Relaxed structures: NbTi3O8

Biaxial strain was applied to NbTi3O8 in the (001) plane. Positive strain is tensile. Indices refer to the conventional cell of the ordered crystal (C2/m). On the tetragonal axes of the simpler crystal in which Ti and Nb aren't told apart, (001) is of the type {100}. The atoms and the rest of the lattice relaxed, so that the only stress is the imposed one.

NbTi3O8 (C2/m), -0.75% biaxial strain in the (001) plane, spin-polarized, relaxed in PBE (VASP):
{"group": "C2/m", "cell": {"a": 9.342, "b": 5.941, "c": 4.748, "beta": 90.49}, "sites": [["Nb", "2c", 0, 0, 0.5], ["O", "4i", 0.1502, 0, 0.8086], ["O", "4i", 0.1514, 0.5, 0.8066], ["O", "8j", 0.1005, 0.2512, 0.3053], ["Ti", "2d", 0, 0.5, 0.5], ["Ti", "4e", 0.25, 0.25, 0]]}

NbTi3O8 (C2/m), +0.75% biaxial strain in the (001) plane, spin-polarized, relaxed in PBE (VASP):
{"group": "C2/m", "cell": {"a": 9.483, "b": 6.031, "c": 4.663, "beta": 90.48}, "sites": [["Nb", "2c", 0, 0, 0.5], ["O", "4i", 0.1536, 0, 0.8034], ["O", "4i", 0.1544, 0.5, 0.8018], ["O", "8j", 0.0969, 0.2507, 0.3004], ["Ti", "2d", 0, 0.5, 0.5], ["Ti", "4e", 0.25, 0.25, 0]]}

NbTi3O8 (C2/m), +1.5% biaxial strain in the (001) plane, spin-polarized, relaxed in PBE (VASP):
{"group": "C2/m", "cell": {"a": 9.554, "b": 6.076, "c": 4.62, "beta": 90.47}, "sites": [["Nb", "2c", 0, 0, 0.5], ["O", "4i", 0.155, 0, 0.8013], ["O", "4i", 0.1556, 0.5, 0.7999], ["O", "8j", 0.0954, 0.2504, 0.2984], ["Ti", "2d", 0, 0.5, 0.5], ["Ti", "4e", 0.25, 0.25, 0]]}

NbTi3O8 (C2/m), +1.5% biaxial strain in the (001) plane, other dimensions held, spin-polarized, relaxed in PBE (VASP):
{"group": "C2/m", "cell": {"a": 9.554, "b": 6.076, "c": 4.706, "beta": 90.49}, "sites": [["Nb", "2c", 0, 0, 0.5], ["O", "4i", 0.1535, 0, 0.8044], ["O", "4i", 0.1546, 0.5, 0.804], ["O", "8j", 0.0965, 0.2502, 0.3027], ["Ti", "2d", 0, 0.5, 0.5], ["Ti", "4e", 0.25, 0.25, 0]]}
